Relaxed structures: CaScSe2

Films of CaScSe2 with (10-10) faces were cut to different thicknesses. Each has the bulk's composition, and bare surfaces. Indices refer to the conventional cell of the ordered crystal (R-3m). On the cubic axes of the simpler crystal in which Ca and Sc aren't told apart, (10-10) is of the type {211}. The in-plane lattice was held at the bulk's, and all atoms relaxed.

The (10-10) surface of CaScSe2 (R-3m), 3.4 Å film, relaxed in r2SCAN:
12
Lattice="3.9817 0 0 0 19.9236 0 0 0 15.269" pbc="T T F"
Se 1.991 3.18 5.86
Se 1.991 11.883 6.169
Sc 1.991 9.598 7.012
Se 0 7.923 7.262
Ca 1.991 5.8 7.448
Sc 0 3.321 7.634
Ca 0 13.282 7.634
Ca 1.991 0.841 7.821
Se 0 18.642 8.007
Sc 1.991 16.967 8.257
Se 1.991 14.682 9.1
Se 1.991 3.461 9.409

The (10-10) surface of CaScSe2 (R-3m), 3.4 Å film, relaxed in PBEsol:
12
Lattice="3.9299 0 0 0 19.7166 0 0 0 15.269" pbc="T T F"
Se 1.965 3.156 5.868
Se 1.965 11.789 6.134
Sc 1.965 9.547 7.063
Se 0 7.859 7.305
Ca 1.965 5.769 7.465
Sc 0 3.286 7.634
Ca 0 13.144 7.634
Ca 1.965 0.803 7.803
Se 0 18.429 7.964
Sc 1.965 16.741 8.206
Se 1.965 14.5 9.135
Se 1.965 3.417 9.401

The (10-10) surface of CaScSe2 (R-3m), 4.5 Å film, relaxed in r2SCAN:
16
Lattice="3.9817 0 0 0 19.9236 0 0 0 16.4035" pbc="T T F"
Se 0 17.372 6.466
Se 1.991 2.937 6.687
Ca 1.991 5.989 6.78
Se 0 8.167 6.862
Sc 1.991 15.72 7.211
Ca 1.991 19.754 7.168
Se 1.991 12.912 7.285
Sc 1.991 10.093 7.965
Sc 0 3.189 8.438
Se 0 0.371 9.118
Ca 0 13.452 9.236
Sc 0 17.487 9.193
Se 1.991 5.115 9.541
Ca 0 7.293 9.624
Se 0 10.345 9.716
Se 1.991 15.834 9.937

The (10-10) surface of CaScSe2 (R-3m), 4.5 Å film, relaxed in PBEsol:
16
Lattice="3.9299 0 0 0 19.7166 0 0 0 16.4035" pbc="T T F"
Se 0 17.208 6.502
Se 1.965 2.909 6.704
Ca 1.965 5.916 6.795
Se 0 8.103 6.876
Sc 1.965 15.532 7.211
Ca 1.965 19.565 7.171
Se 1.965 12.766 7.276
Sc 1.965 10 7.929
Sc 0 3.144 8.475
Se 0 0.378 9.128
Ca 0 13.296 9.232
Sc 0 17.329 9.193
Se 1.965 5.041 9.527
Ca 0 7.228 9.608
Se 0 10.236 9.699
Se 1.965 15.654 9.902

The (10-10) surface of CaScSe2 (R-3m), 5.7 Å film, relaxed in r2SCAN:
20
Lattice="3.9817 0 0 0 19.9236 0 0 0 17.5379" pbc="T T F"
Sc 1.991 17.428 5.956
Se 1.991 10.761 6.282
Ca 0 12.615 6.61
Se 0 18.896 6.852
Se 1.991 14.999 6.983
Se 1.991 3.128 7.433
Ca 1.991 6.042 7.81
Se 0 8.003 8.079
Sc 0 16.576 8.32
Ca 1.991 0 8.769
Sc 1.991 9.962 8.769
Sc 0 3.347 9.218
Se 0 11.921 9.458
Ca 1.991 13.882 9.728
Se 1.991 16.795 10.105
Se 1.991 4.925 10.555
Se 0 1.028 10.686
Ca 0 7.309 10.928
Se 1.991 9.163 11.256
Sc 1.991 2.495 11.582

The (10-10) surface of CaScSe2 (R-3m), 5.7 Å film, relaxed in PBEsol:
20
Lattice="3.9299 0 0 0 19.7166 0 0 0 17.5379" pbc="T T F"
Sc 1.965 17.244 5.976
Se 1.965 10.643 6.293
Ca 0 12.486 6.658
Se 0 18.707 6.868
Se 1.965 14.856 7.008
Se 1.965 3.06 7.435
Ca 1.965 5.974 7.817
Se 0 7.941 8.065
Sc 0 16.412 8.337
Ca 1.965 0 8.769
Sc 1.965 9.858 8.769
Sc 0 3.305 9.201
Se 0 11.776 9.473
Ca 1.965 13.743 9.721
Se 1.965 16.656 10.103
Se 1.965 4.86 10.53
Se 0 1.01 10.67
Ca 0 7.23 10.88
Se 1.965 9.073 11.245
Sc 1.965 2.473 11.562

The (10-10) surface of CaScSe2 (R-3m), 6.8 Å film, relaxed in r2SCAN:
24
Lattice="3.9817 0 0 0 19.9236 0 0 0 18.6724" pbc="T T F"
Se 1.991 2.367 6.304
Se 1.991 11.261 6.572
Sc 1.991 16.349 6.671
Ca 1.991 6.648 6.778
Ca 0 13.106 7.252
Se 0 18.038 7.266
Sc 0 3.418 7.607
Se 0 8.253 8.041
Ca 1.991 0.108 8.165
Sc 1.991 9.989 8.731
Se 1.991 14.929 8.775
Se 1.991 4.924 9.006
Se 0 1.718 9.666
Se 0 11.636 9.897
Sc 0 16.576 9.942
Ca 0 6.533 10.508
Se 1.991 18.311 10.631
Sc 1.991 3.223 11.065
Se 1.991 8.527 11.406
Ca 1.991 13.459 11.421
Ca 0 19.917 11.895
Sc 0 10.215 12.001
Se 0 15.304 12.1
Se 0 4.274 12.368

The (10-10) surface of CaScSe2 (R-3m), 6.8 Å film, relaxed in PBEsol:
24
Lattice="3.9299 0 0 0 19.7166 0 0 0 18.6724" pbc="T T F"
Se 1.965 2.372 6.319
Se 1.965 11.088 6.63
Sc 1.965 16.184 6.698
Ca 1.965 6.625 6.845
Ca 0 12.922 7.31
Se 0 17.848 7.271
Sc 0 3.39 7.653
Se 0 8.165 8.095
Ca 1.965 0.109 8.155
Sc 1.965 9.878 8.829
Se 1.965 14.738 8.755
Se 1.965 4.885 9.016
Se 0 1.687 9.656
Sc 0 16.411 9.843
Se 0 11.551 9.917
Ca 0 6.463 10.517
Se 1.965 18.124 10.577
Sc 1.965 3.182 11.019
Se 1.965 8.441 11.402
Ca 1.965 13.366 11.362
Ca 0 19.664 11.827
Sc 0 10.105 11.974
Se 0 15.201 12.042
Se 0 4.201 12.354
